Na6CTe (Pmmm)

This crystal was derived from Na6CS (Pmmm; itself made from Li3N by substitution) by replacing S by Te.

GPAW relaxed the cell in PBEsol, with GPAW's PBE PAW data sets, plane waves to 500 eV, Gaussian smearing of 0.1 eV. A copy was also relaxed with the machine-learned potential PET-OMAD-S.

Computing times, on virtual CPUs of a shared server
Method | k-points | One run
PBEsol (GPAW) | 8×8×5 | 3.5 min on 4 CPUs
PET-OMAD-S | n/a | under 1 s on 1 CPU
One run is the wall time to compute the 8-atom cell from scratch, at fixed geometry with those k-points, plus any analysis of its bands, orbitals and charges, which differs between methods.

A machine-learned potential finds that this structure, once disturbed, distorts and gains at least 77 meV per atom. The density of states is a broadened average over interpolated bands, and can be 20% or more from the value at the Fermi level itself. The formation energy's elemental references include diamond-cubic C.

The crystal is orthorhombic (Pmmm). Its primitive cell in POSCAR format:
Na6CTe
1.0
5.0091 0 0
0 5.594 0
0 0 8.9774
C Na Te
1 6 1
Direct
0.5 0 0.5
0 0.5 0
0.5 0 0.2135
0 0 0.3605
0.5 0.5 0.5
0 0 0.6395
0.5 0 0.7865
0 0 0

Property | PBEsol | PET-OMAD-S
Formation energy (eV/atom) | 0.258 | 0.262
Volume per atom (Å³) | 31.44 | 31.66
Density of states at E_F (states/eV per atom) | 0.26 | n/a
Highest phonon at Γ (cm⁻¹) | n/a | 314

It has no band gap in PBEsol, and the states at the Fermi level are mainly C p.

At 0 K, local-orbital WC in the program SIESTA finds it unstable, with imaginary vibration at the zone centre (down to 64i cm⁻¹). In PBEsol it is unstable against its elements.